Relaxed structures: SiSn

A uniaxial stress strained SiSn along [001]. Positive strain is tensile. The atoms and the rest of the lattice relaxed, so that the only stress is the imposed one.

SiSn (Imm2), relaxed in SCAN+rVV10 (VASP):
{"group": "Imm2", "cell": {"a": 4.235, "b": 7.304, "c": 7.309}, "sites": [["Si", "4d", 0, 0.1616, 0.1785], ["Sn", "4d", 0, 0.1945, 0.8215]]}

SiSn (Imm2), -1.5% uniaxial strain along [001], relaxed in r2SCAN (VASP):
{"group": "Imm2", "cell": {"a": 4.259, "b": 7.396, "c": 7.212}, "sites": [["Si", "4d", 0, 0.1601, 0.1808], ["Sn", "4d", 0, 0.1933, 0.8192]]}

SiSn (Imm2), -1.5% uniaxial strain along [001], relaxed in PBEsol (Quantum ESPRESSO):
{"group": "Imm2", "cell": {"a": 4.246, "b": 7.366, "c": 7.185}, "sites": [["Si", "4d", 0, 0.1604, 0.1808], ["Sn", "4d", 0, 0.1931, 0.8192]]}

SiSn (Imm2), -1.5% uniaxial strain along [001], relaxed in SCAN+rVV10 (VASP):
{"group": "Imm2", "cell": {"a": 4.247, "b": 7.339, "c": 7.2}, "sites": [["Si", "4d", 0, 0.3394, 0.1803], ["Sn", "4d", 0, 0.306, 0.8197]]}

SiSn (Imm2), -3% uniaxial strain along [001], relaxed in r2SCAN (VASP):
{"group": "Imm2", "cell": {"a": 4.269, "b": 7.438, "c": 7.103}, "sites": [["Si", "4d", 0, 0.3409, 0.1827], ["Sn", "4d", 0, 0.3077, 0.8173]]}

SiSn (Imm2), -3% uniaxial strain along [001], relaxed in PBEsol (Quantum ESPRESSO):
{"group": "Imm2", "cell": {"a": 4.258, "b": 7.409, "c": 7.076}, "sites": [["Si", "4d", 0, 0.3407, 0.1829], ["Sn", "4d", 0, 0.3079, 0.8171]]}

SiSn (Imm2), -3% uniaxial strain along [001], relaxed in SCAN+rVV10 (VASP):
{"group": "Imm2", "cell": {"a": 4.26, "b": 7.372, "c": 7.09}, "sites": [["Si", "4d", 0, 0.1596, 0.1821], ["Sn", "4d", 0, 0.1936, 0.8179]]}

SiSn (Imm2), -4.5% uniaxial strain along [001], relaxed in r2SCAN (VASP):
{"group": "Imm2", "cell": {"a": 4.283, "b": 7.474, "c": 6.993}, "sites": [["Si", "4d", 0, 0.1581, 0.1849], ["Sn", "4d", 0, 0.1914, 0.8151]]}

SiSn (Imm2), -4.5% uniaxial strain along [001], relaxed in PBEsol (Quantum ESPRESSO):
{"group": "Imm2", "cell": {"a": 4.275, "b": 7.443, "c": 6.967}, "sites": [["Si", "4d", 0, 0.1584, 0.1851], ["Sn", "4d", 0, 0.1913, 0.8149]]}

SiSn (Imm2), -4.5% uniaxial strain along [001], relaxed in SCAN+rVV10 (VASP):
{"group": "Imm2", "cell": {"a": 4.275, "b": 7.414, "c": 6.98}, "sites": [["Si", "4d", 0, 0.1585, 0.1847], ["Sn", "4d", 0, 0.1923, 0.8153]]}

SiSn (Imm2), -4.5% uniaxial strain along [001], other dimensions held, relaxed in r2SCAN (VASP):
{"group": "Imm2", "cell": {"a": 4.249, "b": 7.355, "c": 6.993}, "sites": [["Si", "4d", 0, 0.1594, 0.1839], ["Sn", "4d", 0, 0.1923, 0.8161]]}

SiSn (Imm2), -4.5% uniaxial strain along [001], other dimensions held, relaxed in PBEsol (Quantum ESPRESSO):
{"group": "Imm2", "cell": {"a": 4.235, "b": 7.322, "c": 6.967}, "sites": [["Si", "4d", 0, 0.1597, 0.184], ["Sn", "4d", 0, 0.1923, 0.816]]}

SiSn (Imm2), -4.5% uniaxial strain along [001], other dimensions held, relaxed in SCAN+rVV10 (VASP):
{"group": "Imm2", "cell": {"a": 4.235, "b": 7.304, "c": 6.98}, "sites": [["Si", "4d", 0, 0.1597, 0.1837], ["Sn", "4d", 0, 0.1924, 0.8163]]}
